Relaxed structures: Al4GaN4As

A uniaxial stress strained Al4GaN4As along [001]. Positive strain is tensile. Indices refer to the conventional cell of the ordered crystal (I-4m2). The atoms and the rest of the lattice relaxed, so that the only stress is the imposed one.

Al4GaN4As (I-4m2), relaxed in r2SCAN+rVV10 (VASP):
{"group": "I-4m2", "cell": {"a": 3.264, "c": 23.342}, "sites": [["Al", "4e", 0, 0, 0.0906], ["Al", "4e", 0, 0, 0.3225], ["As", "2c", 0, 0.5, 0.25], ["Ga", "2b", 0, 0, 0.5], ["N", "4f", 0, 0.5, 0.0475], ["N", "4f", 0, 0.5, 0.6341]]}

Al4GaN4As (I-4m2), -1.5% uniaxial strain along [001], relaxed in r2SCAN (VASP):
{"group": "I-4m2", "cell": {"a": 3.286, "c": 23.025}, "sites": [["Al", "4e", 0, 0, 0.0905], ["Al", "4e", 0, 0, 0.3227], ["As", "2c", 0, 0.5, 0.25], ["Ga", "2b", 0, 0, 0.5], ["N", "4f", 0, 0.5, 0.0476], ["N", "4f", 0, 0.5, 0.6339]]}

Al4GaN4As (I-4m2), -1.5% uniaxial strain along [001], relaxed in PBEsol (VASP):
{"group": "I-4m2", "cell": {"a": 3.277, "c": 23.238}, "sites": [["Al", "4e", 0, 0, 0.0901], ["Al", "4e", 0, 0, 0.3237], ["As", "2c", 0, 0.5, 0.25], ["Ga", "2b", 0, 0, 0.5], ["N", "4f", 0, 0.5, 0.0471], ["N", "4f", 0, 0.5, 0.6336]]}

Al4GaN4As (I-4m2), -1.5% uniaxial strain along [001], relaxed in r2SCAN+rVV10 (VASP):
{"group": "I-4m2", "cell": {"a": 3.282, "c": 22.99}, "sites": [["Al", "4e", 0, 0, 0.0904], ["Al", "4e", 0, 0, 0.3228], ["As", "2c", 0, 0.5, 0.25], ["Ga", "2b", 0, 0, 0.5], ["N", "4f", 0, 0.5, 0.0475], ["N", "4f", 0, 0.5, 0.6338]]}

Al4GaN4As (I-4m2), +1.5% uniaxial strain along [001], relaxed in r2SCAN (VASP):
{"group": "I-4m2", "cell": {"a": 3.251, "c": 23.726}, "sites": [["Al", "4e", 0, 0, 0.0908], ["Al", "4e", 0, 0, 0.3222], ["As", "2c", 0, 0.5, 0.25], ["Ga", "2b", 0, 0, 0.5], ["N", "4f", 0, 0.5, 0.0476], ["N", "4f", 0, 0.5, 0.6345]]}

Al4GaN4As (I-4m2), +1.5% uniaxial strain along [001], relaxed in PBEsol (VASP):
{"group": "I-4m2", "cell": {"a": 3.238, "c": 23.946}, "sites": [["Al", "4e", 0, 0, 0.0903], ["Al", "4e", 0, 0, 0.3238], ["As", "2c", 0, 0.5, 0.25], ["Ga", "2b", 0, 0, 0.5], ["N", "4f", 0, 0.5, 0.0471], ["N", "4f", 0, 0.5, 0.6339]]}

Al4GaN4As (I-4m2), +1.5% uniaxial strain along [001], relaxed in r2SCAN+rVV10 (VASP):
{"group": "I-4m2", "cell": {"a": 3.247, "c": 23.69}, "sites": [["Al", "4e", 0, 0, 0.0907], ["Al", "4e", 0, 0, 0.3223], ["As", "2c", 0, 0.5, 0.25], ["Ga", "2b", 0, 0, 0.5], ["N", "4f", 0, 0.5, 0.0476], ["N", "4f", 0, 0.5, 0.6344]]}

Al4GaN4As (I-4m2), +3% uniaxial strain along [001], relaxed in r2SCAN (VASP):
{"group": "I-4m2", "cell": {"a": 3.234, "c": 24.077}, "sites": [["Al", "4e", 0, 0, 0.0909], ["Al", "4e", 0, 0, 0.3222], ["As", "2c", 0, 0.5, 0.25], ["Ga", "2b", 0, 0, 0.5], ["N", "4f", 0, 0.5, 0.0476], ["N", "4f", 0, 0.5, 0.6347]]}

Al4GaN4As (I-4m2), +3% uniaxial strain along [001], relaxed in PBEsol (VASP):
{"group": "I-4m2", "cell": {"a": 3.22, "c": 24.3}, "sites": [["Al", "4e", 0, 0, 0.0903], ["Al", "4e", 0, 0, 0.3241], ["As", "2c", 0, 0.5, 0.25], ["Ga", "2b", 0, 0, 0.5], ["N", "4f", 0, 0.5, 0.047], ["N", "4f", 0, 0.5, 0.634]]}

Al4GaN4As (I-4m2), +3% uniaxial strain along [001], relaxed in r2SCAN+rVV10 (VASP):
{"group": "I-4m2", "cell": {"a": 3.229, "c": 24.04}, "sites": [["Al", "4e", 0, 0, 0.0908], ["Al", "4e", 0, 0, 0.3224], ["As", "2c", 0, 0.5, 0.25], ["Ga", "2b", 0, 0, 0.5], ["N", "4f", 0, 0.5, 0.0475], ["N", "4f", 0, 0.5, 0.6346]]}

Al4GaN4As (I-4m2), +3% uniaxial strain along [001], other dimensions held, relaxed in r2SCAN (VASP):
{"group": "I-4m2", "cell": {"a": 3.268, "c": 24.077}, "sites": [["Al", "4e", 0, 0, 0.0907], ["Al", "4e", 0, 0, 0.3222], ["As", "2c", 0, 0.5, 0.25], ["Ga", "2b", 0, 0, 0.5], ["N", "4f", 0, 0.5, 0.0476], ["N", "4f", 0, 0.5, 0.6346]]}

Al4GaN4As (I-4m2), +3% uniaxial strain along [001], other dimensions held, relaxed in PBEsol (VASP):
{"group": "I-4m2", "cell": {"a": 3.258, "c": 24.3}, "sites": [["Al", "4e", 0, 0, 0.0902], ["Al", "4e", 0, 0, 0.324], ["As", "2c", 0, 0.5, 0.25], ["Ga", "2b", 0, 0, 0.5], ["N", "4f", 0, 0.5, 0.047], ["N", "4f", 0, 0.5, 0.6339]]}

Al4GaN4As (I-4m2), +3% uniaxial strain along [001], other dimensions held, relaxed in r2SCAN+rVV10 (VASP):
{"group": "I-4m2", "cell": {"a": 3.264, "c": 24.04}, "sites": [["Al", "4e", 0, 0, 0.0907], ["Al", "4e", 0, 0, 0.3223], ["As", "2c", 0, 0.5, 0.25], ["Ga", "2b", 0, 0, 0.5], ["N", "4f", 0, 0.5, 0.0475], ["N", "4f", 0, 0.5, 0.6345]]}
